Relaxed structures: Cd2ZnS3

Films of Cd2ZnS3 with (11-20) faces were cut to different thicknesses. Each has the bulk's composition, and bare surfaces. Indices refer to the conventional cell of the ordered crystal (P3m1). On the cubic axes of the simpler crystal in which Zn and Cd aren't told apart, (11-20) is of the type {110}. The in-plane lattice was held at the bulk's, and all atoms relaxed.

The (11-20) surface of Cd2ZnS3 (P3m1), 4.1 Å film, relaxed in PBE (GPAW):
12
Lattice="10.0386 0 0 0 7.0365 0 0 0 15.0313" pbc="T T F"
S 9.045 5.641 6.245
S 5.613 1.09 6.278
S 2.524 3.309 6.54
Cd 6.746 6.072 7.106
Zn 3.523 1.335 7.166
Cd 0.155 3.663 7.228
Cd 0.155 0.145 7.803
Cd 6.746 2.554 7.926
Zn 3.523 4.853 7.865
S 2.524 6.827 8.492
S 9.045 2.122 8.787
S 5.613 4.608 8.753

The (11-20) surface of Cd2ZnS3 (P3m1), 6.1 Å film, relaxed in PBE (GPAW):
18
Lattice="10.0386 0 0 0 7.0365 0 0 0 17.0626" pbc="T T F"
S 5.65 1.179 6.312
S 9.196 5.861 6.286
S 2.63 3.419 6.537
Cd 0.185 3.681 6.825
Cd 6.775 6.059 6.772
Zn 3.486 1.341 6.996
Cd 6.477 2.191 8.531
S 9.055 2.215 8.531
Zn 3.295 4.529 8.531
S 5.668 4.615 8.531
S 2.546 6.875 8.531
Cd 9.975 6.861 8.531
Zn 3.486 1.341 10.067
Cd 0.185 3.681 10.238
Cd 6.775 6.059 10.291
S 2.63 3.419 10.525
S 5.65 1.179 10.751
S 9.196 5.861 10.776

The (11-20) surface of Cd2ZnS3 (P3m1), 8.1 Å film, relaxed in PBE (GPAW):
24
Lattice="10.0386 0 0 0 7.0365 0 0 0 19.094" pbc="T T F"
S 9.171 5.838 6.207
S 5.631 1.164 6.253
S 2.642 3.426 6.581
Cd 0.211 3.736 6.943
Cd 6.785 6.089 6.861
Zn 3.523 1.366 7.104
Cd 6.563 2.275 8.322
Cd 0 6.936 8.317
Zn 3.324 4.603 8.475
S 9.109 2.254 8.606
S 5.683 4.65 8.594
S 2.571 6.918 8.603
S 5.683 1.132 10.5
S 2.571 3.4 10.491
S 9.109 5.772 10.488
Zn 3.324 1.085 10.619
Cd 0 3.418 10.777
Cd 6.563 5.793 10.772
Zn 3.523 4.885 11.99
Cd 0.211 0.218 12.151
Cd 6.785 2.571 12.233
S 2.642 6.945 12.513
S 5.631 4.682 12.841
S 9.171 2.32 12.887
